Relaxed structures: PtCo3GeSi3

Biaxial strain was applied to PtCo3GeSi3 in the (001) plane. Positive strain is tensile. The atoms and the rest of the lattice relaxed, so that the only stress is the imposed one.

PtCo3GeSi3 (Pm), -1.2% biaxial strain in the (001) plane, relaxed in PBE (VASP):
{"group": "Pm", "cell": {"a": 5.234, "b": 3.217, "c": 6.095, "beta": 90.3}, "sites": [["Co", "1a", 0.0006, 0, 0.7926], ["Co", "1a", 0.5082, 0, 0.6986], ["Co", "1b", 0.9954, 0.5, 0.2052], ["Ge", "1b", 0.3054, 0.5, 0.918], ["Pt", "1b", 0.4993, 0.5, 0.3066], ["Si", "1a", 0.1678, 0, 0.4404], ["Si", "1a", 0.703, 0, 0.0558], ["Si", "1b", 0.8204, 0.5, 0.5828]]}

PtCo3GeSi3 (Pm), +1.2% biaxial strain in the (001) plane, relaxed in PBE (VASP):
{"group": "Pm", "cell": {"a": 5.361, "b": 3.296, "c": 5.963, "beta": 90.31}, "sites": [["Co", "1a", 0.5094, 0, 0.6978], ["Co", "1a", 0.9999, 0, 0.7956], ["Co", "1b", 0.9947, 0.5, 0.2038], ["Ge", "1b", 0.3039, 0.5, 0.913], ["Pt", "1b", 0.4992, 0.5, 0.3084], ["Si", "1a", 0.1682, 0, 0.4372], ["Si", "1a", 0.7009, 0, 0.0597], ["Si", "1b", 0.8238, 0.5, 0.5844]]}

PtCo3GeSi3 (Pm), +2.4% biaxial strain in the (001) plane, relaxed in PBE (VASP):
{"group": "Pm", "cell": {"a": 5.425, "b": 3.335, "c": 5.897, "beta": 90.34}, "sites": [["Co", "1a", 0.5096, 0, 0.6974], ["Co", "1a", 0.9992, 0, 0.797], ["Co", "1b", 0.9947, 0.5, 0.2031], ["Ge", "1b", 0.3028, 0.5, 0.9102], ["Pt", "1b", 0.4995, 0.5, 0.3092], ["Si", "1a", 0.1683, 0, 0.4355], ["Si", "1a", 0.7006, 0, 0.0621], ["Si", "1b", 0.8254, 0.5, 0.5854]]}

PtCo3GeSi3 (Pm), +2.4% biaxial strain in the (001) plane, other dimensions held, relaxed in PBE (VASP):
{"group": "Pm", "cell": {"a": 5.425, "b": 3.335, "c": 6.028, "beta": 90.31}, "sites": [["Co", "1a", 0.508, 0, 0.6991], ["Co", "1a", 0.9978, 0, 0.7939], ["Co", "1b", 0.9962, 0.5, 0.2054], ["Ge", "1b", 0.3024, 0.5, 0.913], ["Pt", "1b", 0.501, 0.5, 0.3075], ["Si", "1a", 0.17, 0, 0.4372], ["Si", "1a", 0.7015, 0, 0.0606], ["Si", "1b", 0.8232, 0.5, 0.5835]]}
